Relaxed structures: SrVBi2

In SrVBi2, every Bi atom was replaced by P, As, Sb or Pb. Each began in the structure of SrVBi2, and the atoms and the lattice relaxed within its symmetry.

SrVSb2 (I4/mmm), held on the lattice of SrVBi2, spin-polarized, relaxed in PBEsol:
{"group": "I4/mmm", "cell": {"a": 4.546, "c": 22.42}, "sites": [["Sb", "4c", 0, 0.5, 0], ["Sb", "4e", 0, 0, 0.3184], ["Sr", "4e", 0, 0, 0.116], ["V", "4d", 0, 0.5, 0.25]]}
